Relaxed structures: RuNiGe2

Films of RuNiGe2 with (010) faces were cut to different thicknesses. Each has the bulk's composition, and bare surfaces. Indices refer to the conventional cell of the ordered crystal (Pmn21). The in-plane lattice was held at the bulk's, and all atoms relaxed.

The (010) surface of RuNiGe2 (Pmn21), 5.6 Å film, relaxed in r2SCAN (VASP):
8
Lattice="6.3731 0 0 0 3.165 0 0 0 17.8727" pbc="T T F"
Ge 2.75 1.583 6.663
Ni 1.053 0 7.225
Ru 5.057 1.583 7.514
Ge 3.887 0 8.891
Ge 0.7 1.583 8.982
Ru 1.87 0 10.359
Ni 4.239 1.583 10.648
Ge 5.937 0 11.21

The (010) surface of RuNiGe2 (Pmn21), 5.6 Å film, relaxed in PBEsol (VASP):
8
Lattice="6.3365 0 0 0 3.1405 0 0 0 17.8727" pbc="T T F"
Ge 2.747 1.57 6.67
Ni 1.008 0 7.204
Ru 5.049 1.57 7.495
Ge 3.87 0 8.892
Ge 0.701 1.57 8.98
Ru 1.88 0 10.377
Ni 4.176 1.57 10.669
Ge 5.915 0 11.203

The (010) surface of RuNiGe2 (Pmn21), 11.2 Å film, relaxed in r2SCAN (VASP):
16
Lattice="6.3731 0 0 0 3.165 0 0 0 23.4647" pbc="T T F"
Ge 2.681 1.583 6.649
Ru 5.063 1.583 7.52
Ni 1.218 0 7.596
Ge 3.663 0 8.646
Ge 0.41 1.583 9.213
Ni 4.497 1.583 10.343
Ru 1.955 0 10.361
Ge 6.006 0 11.382
Ge 2.819 1.583 12.083
Ni 1.31 0 13.122
Ru 5.142 1.583 13.104
Ge 3.596 0 14.252
Ge 0.476 1.583 14.819
Ru 1.876 0 15.944
Ni 4.405 1.583 15.869
Ge 5.868 0 16.816

The (010) surface of RuNiGe2 (Pmn21), 11.2 Å film, relaxed in PBEsol (VASP):
16
Lattice="6.3365 0 0 0 3.1405 0 0 0 23.4647" pbc="T T F"
Ge 2.68 1.57 6.631
Ru 5.041 1.57 7.501
Ni 1.185 0 7.58
Ge 3.645 0 8.649
Ge 0.412 1.57 9.203
Ni 4.456 1.57 10.339
Ru 1.954 0 10.364
Ge 5.973 0 11.375
Ge 2.805 1.57 12.089
Ni 1.287 0 13.125
Ru 5.122 1.57 13.101
Ge 3.58 0 14.262
Ge 0.477 1.57 14.816
Ni 4.353 1.57 15.884
Ru 1.873 0 15.964
Ge 5.848 0 16.834

The (010) surface of RuNiGe2 (Pmn21), 16.8 Å film, relaxed in r2SCAN (VASP):
24
Lattice="6.3731 0 0 0 3.165 0 0 0 29.0567" pbc="T T F"
Ge 2.67 1.583 6.649
Ru 5.056 1.583 7.519
Ni 1.208 0 7.597
Ge 3.655 0 8.646
Ge 0.399 1.583 9.213
Ni 4.488 1.583 10.345
Ru 1.944 0 10.36
Ge 5.998 0 11.374
Ge 2.796 1.583 12.084
Ni 1.287 0 13.126
Ru 5.123 1.583 13.105
Ge 3.614 0 14.243
Ge 0.428 1.583 14.813
Ni 4.473 1.583 15.931
Ru 1.937 0 15.951
Ge 5.983 0 16.972
Ge 2.811 1.583 17.683
Ni 1.302 0 18.711
Ru 5.131 1.583 18.697
Ge 3.586 0 19.844
Ge 0.468 1.583 20.411
Ru 1.869 0 21.538
Ni 4.394 1.583 21.46
Ge 5.857 0 22.408

The (010) surface of RuNiGe2 (Pmn21), 16.8 Å film, relaxed in PBEsol (VASP):
24
Lattice="6.3365 0 0 0 3.1405 0 0 0 29.0567" pbc="T T F"
Ge 2.671 1.57 6.631
Ru 5.031 1.57 7.496
Ni 1.176 0 7.581
Ge 3.637 0 8.65
Ge 0.396 1.57 9.203
Ni 4.447 1.57 10.342
Ru 1.941 0 10.361
Ge 5.965 0 11.369
Ge 2.783 1.57 12.086
Ni 1.268 0 13.131
Ru 5.105 1.57 13.101
Ge 3.598 0 14.243
Ge 0.43 1.57 14.813
Ni 4.436 1.57 15.926
Ru 1.937 0 15.956
Ge 5.952 0 16.97
Ge 2.797 1.57 17.688
Ni 1.279 0 18.715
Ru 5.109 1.57 18.696
Ge 3.564 0 19.854
Ge 0.469 1.57 20.407
Ni 4.344 1.57 21.476
Ru 1.863 0 21.56
Ge 5.839 0 22.425
